Relaxed structures: C12H8AgN5O3

Hydrostatic pressure was applied to C12H8AgN5O3. The atoms and the lattice relaxed at each pressure.

C12H8AgN5O3 (C2), relaxed in r2SCAN+D3(BJ)-ATM:
{"group": "C2", "cell": {"a": 27.145, "b": 6.427, "c": 3.585, "beta": 93.64}, "sites": [["Ag", "2b", 0, 0.3037, 0.5], ["C", "4c", 0.0963, 0.5606, 0.5414], ["C", "4c", 0.1103, 0.2268, 0.3391], ["C", "4c", 0.1453, 0.6155, 0.5121], ["C", "4c", 0.1601, 0.2719, 0.2983], ["C", "4c", 0.1781, 0.4709, 0.3856], ["C", "4c", 0.1911, 0.1136, 0.1669], ["H", "4c", 0.0697, 0.6703, 0.639], ["H", "4c", 0.095, 0.0752, 0.2692], ["H", "4c", 0.1579, 0.7699, 0.5902], ["H", "4c", 0.2164, 0.5084, 0.3526], ["N", "2a", 0, 0.8673, 0], ["N", "4c", 0.0792, 0.3692, 0.4562], ["N", "4c", 0.2152, 0.9808, 0.0592], ["O", "2a", 0, 0.6731, 0], ["O", "4c", 0.0345, 0.9657, 0.8615]]}

C12H8AgN5O3 (C2), at 1 GPa, relaxed in r2SCAN+D3(BJ):
{"group": "C2", "cell": {"a": 26.823, "b": 6.285, "c": 3.474, "beta": 95.45}, "sites": [["Ag", "2b", 0, 0.298, 0.5], ["C", "4c", 0.0968, 0.5638, 0.5386], ["C", "4c", 0.112, 0.2214, 0.3473], ["C", "4c", 0.1457, 0.6248, 0.4997], ["C", "4c", 0.1617, 0.2723, 0.2965], ["C", "4c", 0.1789, 0.4792, 0.3716], ["C", "4c", 0.1932, 0.1112, 0.1679], ["H", "4c", 0.0699, 0.6745, 0.6376], ["H", "4c", 0.0973, 0.0636, 0.2859], ["H", "4c", 0.1578, 0.7846, 0.5723], ["H", "4c", 0.217, 0.5217, 0.3284], ["N", "2a", 0, 0.857, 0], ["N", "4c", 0.0802, 0.3653, 0.4626], ["N", "4c", 0.2174, 0.974, 0.0643], ["O", "2a", 0, 0.6585, 0], ["O", "4c", 0.0353, 0.9575, 0.8698]]}

C12H8AgN5O3 (C2), at 1 GPa, relaxed in rVV10:
{"group": "C2", "cell": {"a": 26.799, "b": 6.326, "c": 3.516, "beta": 96.2}, "sites": [["Ag", "2b", 0, 0.299, 0.5], ["C", "4c", 0.0978, 0.5653, 0.5403], ["C", "4c", 0.1124, 0.2218, 0.3491], ["C", "4c", 0.1469, 0.6253, 0.4971], ["C", "4c", 0.1623, 0.2723, 0.295], ["C", "4c", 0.1799, 0.4792, 0.3677], ["C", "4c", 0.1935, 0.1111, 0.1649], ["H", "4c", 0.0711, 0.6766, 0.6411], ["H", "4c", 0.0972, 0.0644, 0.2878], ["H", "4c", 0.1595, 0.7852, 0.5678], ["H", "4c", 0.2181, 0.5211, 0.3212], ["N", "2a", 0, 0.8539, 0], ["N", "4c", 0.0808, 0.3664, 0.4663], ["N", "4c", 0.2176, 0.9736, 0.0598], ["O", "2a", 0, 0.6537, 0], ["O", "4c", 0.036, 0.9552, 0.8723]]}

C12H8AgN5O3 (C2), at 1 GPa, relaxed in r2SCAN+D3(BJ)-ATM:
{"group": "C2", "cell": {"a": 26.856, "b": 6.303, "c": 3.488, "beta": 95.31}, "sites": [["Ag", "2b", 0, 0.2981, 0.5], ["C", "4c", 0.0967, 0.5633, 0.5387], ["C", "4c", 0.1119, 0.222, 0.3468], ["C", "4c", 0.1456, 0.6238, 0.5006], ["C", "4c", 0.1615, 0.2725, 0.2969], ["C", "4c", 0.1788, 0.4786, 0.3729], ["C", "4c", 0.193, 0.1118, 0.1682], ["H", "4c", 0.0698, 0.6738, 0.6374], ["H", "4c", 0.0971, 0.0648, 0.2847], ["H", "4c", 0.1578, 0.7831, 0.5736], ["H", "4c", 0.2169, 0.5206, 0.3306], ["N", "2a", 0, 0.8577, 0], ["N", "4c", 0.0801, 0.3655, 0.462], ["N", "4c", 0.2172, 0.9752, 0.0643], ["O", "2a", 0, 0.6598, 0], ["O", "4c", 0.0352, 0.9579, 0.8688]]}

C12H8AgN5O3 (C2), at 1 GPa, relaxed in HSE06+D3(BJ):
{"group": "C2", "cell": {"a": 26.76, "b": 6.326, "c": 3.552, "beta": 95.15}, "sites": [["Ag", "2b", 0, 0.301, 0.5], ["C", "4c", 0.0978, 0.5629, 0.544], ["C", "4c", 0.1116, 0.2254, 0.3422], ["C", "4c", 0.1469, 0.621, 0.5068], ["C", "4c", 0.1614, 0.273, 0.2945], ["C", "4c", 0.1795, 0.4755, 0.3762], ["C", "4c", 0.1925, 0.1126, 0.1613], ["H", "4c", 0.0713, 0.6738, 0.6459], ["H", "4c", 0.0961, 0.0706, 0.2745], ["H", "4c", 0.1597, 0.7782, 0.5829], ["H", "4c", 0.2179, 0.5151, 0.336], ["N", "2a", 0, 0.857, 0], ["N", "4c", 0.0805, 0.3685, 0.4622], ["N", "4c", 0.2165, 0.9783, 0.0541], ["O", "2a", 0, 0.662, 0], ["O", "4c", 0.0352, 0.9557, 0.8743]]}

C12H8AgN5O3 (C2), at 2 GPa, relaxed in r2SCAN+D3(BJ):
{"group": "C2", "cell": {"a": 26.63, "b": 6.205, "c": 3.408, "beta": 96.44}, "sites": [["Ag", "2b", 0, 0.2947, 0.5], ["C", "4c", 0.097, 0.5655, 0.537], ["C", "4c", 0.1131, 0.2183, 0.3523], ["C", "4c", 0.1458, 0.6298, 0.4931], ["C", "4c", 0.1627, 0.2725, 0.296], ["C", "4c", 0.1794, 0.4838, 0.364], ["C", "4c", 0.1945, 0.1097, 0.1692], ["H", "4c", 0.0699, 0.6768, 0.6367], ["H", "4c", 0.0987, 0.0572, 0.2956], ["H", "4c", 0.1577, 0.7927, 0.5629], ["H", "4c", 0.2173, 0.5291, 0.3147], ["N", "2a", 0, 0.8519, 0], ["N", "4c", 0.0809, 0.363, 0.466], ["N", "4c", 0.2187, 0.9698, 0.0679], ["O", "2a", 0, 0.6511, 0], ["O", "4c", 0.0358, 0.9537, 0.8747]]}

C12H8AgN5O3 (C2), at 2 GPa, relaxed in rVV10:
{"group": "C2", "cell": {"a": 26.651, "b": 6.247, "c": 3.445, "beta": 96.97}, "sites": [["Ag", "2b", 0, 0.2954, 0.5], ["C", "4c", 0.0979, 0.5666, 0.5411], ["C", "4c", 0.1134, 0.2189, 0.3533], ["C", "4c", 0.1469, 0.63, 0.4937], ["C", "4c", 0.1632, 0.2725, 0.295], ["C", "4c", 0.1802, 0.4835, 0.3626], ["C", "4c", 0.1948, 0.1098, 0.1664], ["H", "4c", 0.0711, 0.6784, 0.6437], ["H", "4c", 0.0985, 0.0582, 0.2951], ["H", "4c", 0.1591, 0.7927, 0.5631], ["H", "4c", 0.2182, 0.5283, 0.3109], ["N", "2a", 0, 0.8495, 0], ["N", "4c", 0.0813, 0.3641, 0.4701], ["N", "4c", 0.2189, 0.9697, 0.0642], ["O", "2a", 0, 0.6469, 0], ["O", "4c", 0.0364, 0.9521, 0.8767]]}

C12H8AgN5O3 (C2), at 2 GPa, relaxed in r2SCAN+D3(BJ)-ATM:
{"group": "C2", "cell": {"a": 26.655, "b": 6.221, "c": 3.419, "beta": 96.31}, "sites": [["Ag", "2b", 0, 0.2951, 0.5], ["C", "4c", 0.097, 0.5651, 0.5378], ["C", "4c", 0.1129, 0.2189, 0.3521], ["C", "4c", 0.1458, 0.6289, 0.4942], ["C", "4c", 0.1626, 0.2726, 0.2964], ["C", "4c", 0.1794, 0.4831, 0.3652], ["C", "4c", 0.1943, 0.1101, 0.1693], ["H", "4c", 0.07, 0.6762, 0.6377], ["H", "4c", 0.0985, 0.0583, 0.2949], ["H", "4c", 0.1578, 0.7912, 0.5644], ["H", "4c", 0.2172, 0.5279, 0.3165], ["N", "2a", 0, 0.8527, 0], ["N", "4c", 0.0808, 0.3634, 0.4661], ["N", "4c", 0.2185, 0.9707, 0.068], ["O", "2a", 0, 0.6524, 0], ["O", "4c", 0.0357, 0.9542, 0.8739]]}

C12H8AgN5O3 (C2), at 2 GPa, relaxed in HSE06+D3(BJ):
{"group": "C2", "cell": {"a": 26.569, "b": 6.238, "c": 3.469, "beta": 96.26}, "sites": [["Ag", "2b", 0, 0.2963, 0.5], ["C", "4c", 0.0979, 0.5648, 0.5422], ["C", "4c", 0.1127, 0.2217, 0.3483], ["C", "4c", 0.1468, 0.6268, 0.499], ["C", "4c", 0.1624, 0.2732, 0.2944], ["C", "4c", 0.1799, 0.4808, 0.3679], ["C", "4c", 0.1939, 0.111, 0.1635], ["H", "4c", 0.0712, 0.6763, 0.6447], ["H", "4c", 0.0977, 0.063, 0.2863], ["H", "4c", 0.1592, 0.7877, 0.5713], ["H", "4c", 0.218, 0.5237, 0.3212], ["N", "2a", 0, 0.8515, 0], ["N", "4c", 0.0811, 0.3658, 0.4665], ["N", "4c", 0.2179, 0.9737, 0.0593], ["O", "2a", 0, 0.6539, 0], ["O", "4c", 0.0357, 0.9515, 0.8789]]}

C12H8AgN5O3 (C2), at 4 GPa, relaxed in r2SCAN+D3(BJ):
{"group": "C2", "cell": {"a": 26.28, "b": 6.1, "c": 3.309, "beta": 96.77}, "sites": [["Ag", "2b", 0, 0.7085, 0.5], ["C", "4c", 0.0975, 0.4321, 0.6577], ["C", "4c", 0.1145, 0.7855, 0.8685], ["C", "4c", 0.1462, 0.364, 0.8066], ["C", "4c", 0.1641, 0.7277, 0.0321], ["C", "4c", 0.1801, 0.511, 0.0063], ["C", "4c", 0.1963, 0.893, 0.2215], ["H", "4c", 0.0702, 0.3198, 0.5011], ["H", "4c", 0.1004, 0.9509, 0.8903], ["H", "4c", 0.1579, 0.1975, 0.7633], ["H", "4c", 0.2177, 0.4622, 0.1403], ["N", "2a", 0, 0.153, 0], ["N", "4c", 0.0817, 0.6394, 0.691], ["N", "4c", 0.2204, 0.0372, 0.3672], ["O", "2a", 0, 0.3571, 0], ["O", "4c", 0.0366, 0.0498, 0.1906]]}

C12H8AgN5O3 (C2), at 4 GPa, relaxed in rVV10:
{"group": "C2", "cell": {"a": 26.23, "b": 6.143, "c": 3.352, "beta": 96.32}, "sites": [["Ag", "2b", 0, 0.7099, 0.5], ["C", "4c", 0.0981, 0.4312, 0.6584], ["C", "4c", 0.1148, 0.785, 0.869], ["C", "4c", 0.1468, 0.3635, 0.8116], ["C", "4c", 0.1645, 0.7273, 0.0353], ["C", "4c", 0.1807, 0.5106, 0.0119], ["C", "4c", 0.1965, 0.8925, 0.2252], ["H", "4c", 0.071, 0.3185, 0.5003], ["H", "4c", 0.1005, 0.9502, 0.8908], ["H", "4c", 0.1587, 0.1969, 0.7709], ["H", "4c", 0.2182, 0.4617, 0.1486], ["N", "2a", 0, 0.1562, 0], ["N", "4c", 0.0821, 0.6389, 0.6893], ["N", "4c", 0.2205, 0.0371, 0.3714], ["O", "2a", 0, 0.3619, 0], ["O", "4c", 0.0372, 0.052, 0.1908]]}

C12H8AgN5O3 (C2), at 4 GPa, relaxed in r2SCAN+D3(BJ)-ATM:
{"group": "C2", "cell": {"a": 26.32, "b": 6.111, "c": 3.319, "beta": 96.9}, "sites": [["Ag", "2b", 0, 0.7083, 0.5], ["C", "4c", 0.0974, 0.4324, 0.6574], ["C", "4c", 0.1144, 0.7852, 0.869], ["C", "4c", 0.1461, 0.3646, 0.8058], ["C", "4c", 0.1639, 0.7276, 0.032], ["C", "4c", 0.1801, 0.5114, 0.0054], ["C", "4c", 0.1961, 0.8926, 0.2213], ["H", "4c", 0.0702, 0.3203, 0.5009], ["H", "4c", 0.1003, 0.9501, 0.8914], ["H", "4c", 0.1578, 0.1985, 0.7622], ["H", "4c", 0.2177, 0.4628, 0.1387], ["N", "2a", 0, 0.1526, 0], ["N", "4c", 0.0817, 0.6392, 0.6913], ["N", "4c", 0.2202, 0.0364, 0.3672], ["O", "2a", 0, 0.3564, 0], ["O", "4c", 0.0365, 0.0495, 0.1914]]}

C12H8AgN5O3 (C2), at 4 GPa, relaxed in HSE06+D3(BJ):
{"group": "C2", "cell": {"a": 26.23, "b": 6.121, "c": 3.353, "beta": 96.99}, "sites": [["Ag", "2b", 0, 0.709, 0.5], ["C", "4c", 0.0981, 0.4327, 0.655], ["C", "4c", 0.1142, 0.783, 0.8709], ["C", "4c", 0.1468, 0.3657, 0.8045], ["C", "4c", 0.1638, 0.7268, 0.033], ["C", "4c", 0.1804, 0.5126, 0.0048], ["C", "4c", 0.1958, 0.8918, 0.2249], ["H", "4c", 0.0711, 0.3203, 0.4968], ["H", "4c", 0.0998, 0.9469, 0.8961], ["H", "4c", 0.1588, 0.2004, 0.761], ["H", "4c", 0.2182, 0.4652, 0.1373], ["N", "2a", 0, 0.1546, 0], ["N", "4c", 0.082, 0.6376, 0.6905], ["N", "4c", 0.2198, 0.0336, 0.3726], ["O", "2a", 0, 0.3557, 0], ["O", "4c", 0.0365, 0.0529, 0.1862]]}
